Relaxed structures: Sn4As3P

One point defect at a time was put into Sn4As3P: As vacancy; As-on-Sn antisite (next to 6 As). The perfect cell has 32 atoms. Its lattice was held, and the atoms relaxed.

A neutral As vacancy in Sn4As3P (Pm-3m), 32-atom cell, relaxed in PBE:
{"group": "I4/mmm", "cell": {"a": 11.517, "c": 11.517}, "sites": [["As", "2b", 0, 0, 0.5], ["As", "4c", 0, 0.5, 0], ["As", "16n", 0, 0.2503, 0.2505], ["P", "8h", 0.2492, 0.2492, 0.5], ["Sn", "4d", 0, 0.5, 0.25], ["Sn", "4e", 0, 0, 0.2506], ["Sn", "8f", 0.25, 0.25, 0.25], ["Sn", "8i", 0, 0.2498, 0], ["Sn", "8j", 0, 0.25, 0.5]]}

A neutral As-on-Sn antisite (next to 6 As) in Sn4As3P (Pm-3m), 32-atom cell, relaxed in PBE:
{"group": "R3m", "cell": {"a": 16.288, "c": 9.974}, "sites": [["As", "3a", 0, 0, 0.9818], ["As", "9b", 0.0833, 0.1667, 0.1714], ["As", "9b", 0.157, 0.0785, 0.8445], ["As", "18c", 0.0007, 0.2508, 0.5058], ["P", "3a", 0, 0, 0.503], ["P", "9b", 0.1668, 0.3337, 0.8368], ["Sn", "9b", 0.0049, 0.5024, 0.997], ["Sn", "9b", 0.0831, 0.1662, 0.6658], ["Sn", "9b", 0.167, 0.0835, 0.3326], ["Sn", "18c", 0.0007, 0.249, 0.0007]]}
